Relaxed structures: Ga4BAs5

In Ga4BAs5, one B atom in 4 was replaced by Al or Si. All runs used one cell of 40 atoms, in which the atoms and the lattice relaxed.

Ga4BAs5 (R3m), relaxed in r2SCAN+rVV10:
{"group": "R3m", "cell": {"a": 3.881, "c": 47.691}, "sites": [["As", "3a", 0, 0, 0.1478], ["As", "3a", 0, 0, 0.3552], ["As", "3a", 0, 0, 0.5503], ["As", "3a", 0, 0, 0.7452], ["As", "3a", 0, 0, 0.9528], ["B", "3a", 0, 0, 0.3985], ["Ga", "3a", 0, 0, 0.0037], ["Ga", "3a", 0, 0, 0.1988], ["Ga", "3a", 0, 0, 0.6013], ["Ga", "3a", 0, 0, 0.7963]]}

Al substituting for B in Ga4BAs5 (R3m), 1 in 4, relaxed in r2SCAN:
{"group": "R3m", "cell": {"a": 7.853, "c": 48.025}, "sites": [["Al", "3a", 0, 0, 0.3996], ["As", "3a", 0, 0, 0.1504], ["As", "3a", 0, 0, 0.3498], ["As", "3a", 0, 0, 0.549], ["As", "3a", 0, 0, 0.7453], ["As", "3a", 0, 0, 0.9529], ["As", "9b", 0.0024, 0.5012, 0.5506], ["As", "9b", 0.0273, 0.5136, 0.7462], ["As", "9b", 0.1669, 0.3339, 0.4808], ["As", "9b", 0.1675, 0.3351, 0.6888], ["As", "9b", 0.1689, 0.3379, 0.2853], ["B", "9b", 0.1737, 0.3474, 0.7322], ["Ga", "3a", 0, 0, 0.0036], ["Ga", "3a", 0, 0, 0.2008], ["Ga", "3a", 0, 0, 0.5996], ["Ga", "3a", 0, 0, 0.7961], ["Ga", "9b", 0.0008, 0.5004, 0.6016], ["Ga", "9b", 0.0069, 0.5035, 0.7974], ["Ga", "9b", 0.1672, 0.3344, 0.5319], ["Ga", "9b", 0.1698, 0.3396, 0.3362]]}

Al substituting for B in Ga4BAs5 (R3m), 1 in 4, relaxed in PBEsol:
{"group": "R3m", "cell": {"a": 7.837, "c": 47.93}, "sites": [["Al", "3a", 0, 0, 0.6003], ["As", "3a", 0, 0, 0.0469], ["As", "3a", 0, 0, 0.255], ["As", "3a", 0, 0, 0.4512], ["As", "3a", 0, 0, 0.6503], ["As", "3a", 0, 0, 0.8495], ["As", "9b", 0.0006, 0.5003, 0.8527], ["As", "9b", 0.0018, 0.5009, 0.6443], ["As", "9b", 0.0051, 0.5025, 0.048], ["As", "9b", 0.1681, 0.3361, 0.7827], ["As", "9b", 0.1811, 0.3622, 0.5873], ["B", "9b", 0.0136, 0.5068, 0.601], ["Ga", "3a", 0, 0, 0.2041], ["Ga", "3a", 0, 0, 0.4006], ["Ga", "3a", 0, 0, 0.799], ["Ga", "3a", 0, 0, 0.9962], ["Ga", "9b", 0.0013, 0.5007, 0.8016], ["Ga", "9b", 0.007, 0.5035, 0.997], ["Ga", "9b", 0.1671, 0.3342, 0.7316], ["Ga", "9b", 0.1703, 0.3407, 0.5361]]}

Al substituting for B in Ga4BAs5 (R3m), 1 in 4, relaxed in r2SCAN+rVV10:
{"group": "R3m", "cell": {"a": 7.825, "c": 47.872}, "sites": [["Al", "3a", 0, 0, 0.3997], ["As", "3a", 0, 0, 0.1505], ["As", "3a", 0, 0, 0.3498], ["As", "3a", 0, 0, 0.5489], ["As", "3a", 0, 0, 0.7453], ["As", "3a", 0, 0, 0.953], ["As", "9b", 0.0026, 0.5013, 0.5506], ["As", "9b", 0.0273, 0.5136, 0.7463], ["As", "9b", 0.1669, 0.3339, 0.4808], ["As", "9b", 0.1675, 0.335, 0.6888], ["As", "9b", 0.169, 0.338, 0.2852], ["B", "9b", 0.1733, 0.3467, 0.7322], ["Ga", "3a", 0, 0, 0.0036], ["Ga", "3a", 0, 0, 0.2009], ["Ga", "3a", 0, 0, 0.5995], ["Ga", "3a", 0, 0, 0.7961], ["Ga", "9b", 0.0009, 0.5004, 0.6016], ["Ga", "9b", 0.0071, 0.5035, 0.7974], ["Ga", "9b", 0.1673, 0.3345, 0.5318], ["Ga", "9b", 0.1699, 0.3398, 0.3361]]}

Si substituting for B in Ga4BAs5 (R3m), 1 in 4, relaxed in r2SCAN:
{"group": "R3m", "cell": {"a": 7.868, "c": 47.817}, "sites": [["As", "3a", 0, 0, 0.1497], ["As", "3a", 0, 0, 0.3522], ["As", "3a", 0, 0, 0.5495], ["As", "3a", 0, 0, 0.7443], ["As", "3a", 0, 0, 0.9524], ["As", "9b", 0.0017, 0.5009, 0.5503], ["As", "9b", 0.0334, 0.5167, 0.7459], ["As", "9b", 0.1673, 0.3346, 0.4805], ["As", "9b", 0.1675, 0.3351, 0.2857], ["As", "9b", 0.1683, 0.3367, 0.6886], ["B", "9b", 0.1741, 0.3483, 0.7319], ["Ga", "3a", 0, 0, 0.0031], ["Ga", "3a", 0, 0, 0.2003], ["Ga", "3a", 0, 0, 0.6006], ["Ga", "3a", 0, 0, 0.7953], ["Ga", "9b", 0.0005, 0.5002, 0.6014], ["Ga", "9b", 0.005, 0.5025, 0.7973], ["Ga", "9b", 0.1668, 0.3336, 0.5319], ["Ga", "9b", 0.1696, 0.3393, 0.3369], ["Si", "3a", 0, 0, 0.4015]]}

Si substituting for B in Ga4BAs5 (R3m), 1 in 4, relaxed in PBEsol:
{"group": "R3m", "cell": {"a": 7.847, "c": 47.741}, "sites": [["As", "3a", 0, 0, 0.1497], ["As", "3a", 0, 0, 0.3521], ["As", "3a", 0, 0, 0.5494], ["As", "3a", 0, 0, 0.744], ["As", "3a", 0, 0, 0.9525], ["As", "9b", 0.002, 0.501, 0.5503], ["As", "9b", 0.0344, 0.5172, 0.7458], ["As", "9b", 0.1675, 0.335, 0.4804], ["As", "9b", 0.1677, 0.3354, 0.2858], ["As", "9b", 0.1683, 0.3366, 0.6888], ["B", "9b", 0.1733, 0.3467, 0.7321], ["Ga", "3a", 0, 0, 0.0033], ["Ga", "3a", 0, 0, 0.2004], ["Ga", "3a", 0, 0, 0.6005], ["Ga", "3a", 0, 0, 0.795], ["Ga", "9b", 0.0005, 0.5003, 0.6015], ["Ga", "9b", 0.005, 0.5025, 0.7972], ["Ga", "9b", 0.1669, 0.3338, 0.5318], ["Ga", "9b", 0.1699, 0.3398, 0.3369], ["Si", "3a", 0, 0, 0.4015]]}

Si substituting for B in Ga4BAs5 (R3m), 1 in 4, relaxed in r2SCAN+rVV10:
{"group": "R3m", "cell": {"a": 7.839, "c": 47.651}, "sites": [["As", "3a", 0, 0, 0.1497], ["As", "3a", 0, 0, 0.3522], ["As", "3a", 0, 0, 0.5495], ["As", "3a", 0, 0, 0.7443], ["As", "3a", 0, 0, 0.9524], ["As", "9b", 0.0018, 0.5009, 0.5503], ["As", "9b", 0.0329, 0.5164, 0.7459], ["As", "9b", 0.1673, 0.3347, 0.4805], ["As", "9b", 0.1676, 0.3351, 0.2857], ["As", "9b", 0.1682, 0.3365, 0.6885], ["B", "9b", 0.1734, 0.3468, 0.732], ["Ga", "3a", 0, 0, 0.0032], ["Ga", "3a", 0, 0, 0.2004], ["Ga", "3a", 0, 0, 0.6005], ["Ga", "3a", 0, 0, 0.7953], ["Ga", "9b", 0.0005, 0.5003, 0.6014], ["Ga", "9b", 0.005, 0.5025, 0.7972], ["Ga", "9b", 0.1668, 0.3337, 0.5318], ["Ga", "9b", 0.1697, 0.3394, 0.3369], ["Si", "3a", 0, 0, 0.4016]]}
